Relaxed structures: Sn3TeSe3

Films of Sn3TeSe3 were cut with (001) or (100) faces. Each has the bulk's composition, and bare surfaces. Indices refer to the conventional cell of the ordered crystal (P21/m). The in-plane lattice was held at the bulk's, and all atoms relaxed.

Sn3TeSe3 (P21/m), relaxed in LDA (CP2K):
{"group": "P2_1/m", "cell": {"a": 8.661, "b": 3.989, "c": 11.546, "beta": 92.12}, "sites": [["Se", "2e", 0.1181, 0.75, 0.8671], ["Se", "2e", 0.1504, 0.75, 0.3792], ["Se", "2e", 0.4003, 0.25, 0.6169], ["Sn", "2e", 0.1195, 0.75, 0.1417], ["Sn", "2e", 0.3415, 0.25, 0.8542], ["Sn", "2e", 0.3647, 0.25, 0.3815], ["Te", "2e", 0.3795, 0.25, 0.1226]]}

The (001) surface of Sn3TeSe3 (P21/m), 11.6 Å film, relaxed in r2SCAN (our DFT code):
14
Lattice="8.9581 0 0 0 4.0575 0 0 0 21.8265" pbc="T T F"
Te 2.966 1.014 6.459
Se 7.475 1.014 6.714
Sn 0.813 3.043 6.918
Sn 5.692 3.043 6.887
Sn 3.055 1.014 9.428
Se 5.064 3.043 9.541
Se 1.169 3.043 9.578
Se 7.193 1.014 12.249
Se 3.298 1.014 12.285
Sn 5.307 3.043 12.399
Sn 2.67 1.014 14.939
Sn 7.549 1.014 14.909
Se 0.887 3.043 15.113
Te 5.396 3.043 15.368

The (001) surface of Sn3TeSe3 (P21/m), 11.6 Å film, relaxed in PBEsol (our DFT code):
14
Lattice="8.7987 0 0 0 3.992 0 0 0 21.8265" pbc="T T F"
Te 3.196 0.998 6.386
Se 7.587 0.998 6.657
Sn 0.882 2.994 6.845
Sn 5.655 2.994 6.908
Sn 3.112 0.998 9.355
Se 1.194 2.994 9.485
Se 5.119 2.994 9.567
Se 3.094 0.998 12.26
Se 7.02 0.998 12.341
Sn 5.101 2.994 12.471
Sn 2.559 0.998 14.918
Sn 7.331 0.998 14.982
Se 0.626 2.994 15.17
Te 5.017 2.994 15.441

The (001) surface of Sn3TeSe3 (P21/m), 11.6 Å film, relaxed in LDA (CP2K):
14
Lattice="8.6647 0 0 0 3.9895 0 0 0 21.8265" pbc="T T F"
Te 2.681 0.997 6.513
Se 7.117 0.997 6.733
Sn 5.263 2.992 6.878
Sn 0.549 2.992 7.135
Sn 2.834 0.997 9.472
Se 4.823 2.992 9.506
Se 0.938 2.992 9.747
Se 7.15 0.997 12.079
Se 3.266 0.997 12.321
Sn 5.254 2.992 12.355
Sn 7.539 0.997 14.692
Sn 2.825 0.997 14.948
Se 0.971 2.992 15.094
Te 5.407 2.992 15.313

The (100) surface of Sn3TeSe3 (P21/m), 8.8 Å film, relaxed in r2SCAN (our DFT code):
14
Lattice="4.0575 0 0 0 11.6813 0 0 0 19.7212" pbc="T T F"
Sn 3.043 1.481 6.484
Se 3.043 9.941 6.543
Se 3.043 4.349 6.858
Sn 1.014 9.823 8.252
Te 1.014 1.315 8.601
Sn 1.014 4.331 8.663
Se 1.014 7.033 9.037
Se 3.043 4.206 10.684
Sn 3.043 6.908 11.058
Te 3.043 9.924 11.12
Sn 3.043 1.417 11.469
Se 1.014 6.89 12.863
Se 1.014 1.299 13.179
Sn 1.014 9.758 13.237

The (100) surface of Sn3TeSe3 (P21/m), 8.8 Å film, relaxed in PBEsol (our DFT code):
14
Lattice="3.992 0 0 0 11.6615 0 0 0 19.7212" pbc="T T F"
Sn 2.994 1.413 6.567
Se 2.994 9.98 6.606
Se 2.994 4.28 6.863
Sn 0.998 9.818 8.348
Te 0.998 1.282 8.708
Sn 0.998 4.303 8.691
Se 0.998 7.027 9.002
Se 2.994 4.193 10.719
Sn 2.994 6.917 11.03
Te 2.994 9.938 11.014
Sn 2.994 1.402 11.373
Se 0.998 6.941 12.858
Se 0.998 1.24 13.115
Sn 0.998 9.807 13.154

The (100) surface of Sn3TeSe3 (P21/m), 8.8 Å film, relaxed in LDA (CP2K):
14
Lattice="3.9895 0 0 0 11.5446 0 0 0 19.7212" pbc="T T F"
Sn 2.992 1.414 6.602
Se 2.992 9.863 6.608
Se 2.992 4.253 6.894
Sn 0.997 9.708 8.316
Te 0.997 1.264 8.713
Sn 0.997 4.252 8.697
Se 0.997 6.954 9.021
Se 2.992 4.154 10.7
Sn 2.992 6.856 11.024
Te 2.992 9.844 11.009
Sn 2.992 1.399 11.405
Se 0.997 6.855 12.827
Se 0.997 1.245 13.113
Sn 0.997 9.694 13.119
